Crystal record: NbGa (I41/amd)

The starting structure is a calculated one from the Alexandria database (agm002151540).

How was it computed?
We optimised the atoms and lattice with plane-wave r2SCAN in our DFT code, keeping the symmetry. For comparison we relaxed it with PBEsol (our DFT code) and the machine-learned potential PET-OMAD-S.

Computing times, on virtual CPUs of a shared AMD EPYC server
Method | k-points | One run
r2SCAN (our DFT code) | 9×9×9 | 54 s on 1 CPU
r2SCAN (VASP) | 9×9×9 | not given
PBEsol (our DFT code) | 9×9×9 | 47 s on 1 CPU
r2SCAN+SOC (our DFT code) | 9×9×9 | 68 s on 2 CPUs
HSE06 (our DFT code) | 9×9×9 | 46 s on 16 CPUs
PET-OMAD-S | n/a | under 1 s on 1 CPU
One run is the wall time to compute the 8-atom cell from scratch, at fixed geometry with those k-points, plus any analysis of its bands, orbitals and charges, which differs between methods.

The density of states is a broadened average over interpolated bands, and can be 20% or more from the value at the Fermi level itself.

Where are the atoms?
Tetragonal, I41/amd (No. 141, origin choice 1), with a = 3.654 Å, c = 19.803 Å
Ga 8e (0, 0, 0.1654)
Nb 8e (0, 0, 0.2981)

What is known of its stability?
At 0 K, PBEsol finds no imaginary vibration at the zone centre.

What does the calculation predict?
Formation energy (eV/atom): r2SCAN gives −0.402, PBEsol gives −0.365, PET-OMAD-S gives −0.355
Volume per atom (Å³): r2SCAN gives 16.52, PBEsol gives 16.22, PET-OMAD-S gives 16.27
Bulk modulus (GPa): PBEsol gives 171, PET-OMAD-S gives 155
Density of states at E_F (states/eV per atom): r2SCAN gives 0.26, PBEsol gives 0.29
Shear modulus (GPa): PBEsol gives 82, PET-OMAD-S gives 77
Debye temperature from elasticity (K): PBEsol gives 412, PET-OMAD-S gives 400
Highest phonon at Γ (cm⁻¹): PBEsol gives 303, PET-OMAD-S gives 299

It has no band gap in r2SCAN, and the states at the Fermi level are mainly Nb d. It has none in HSE06 either.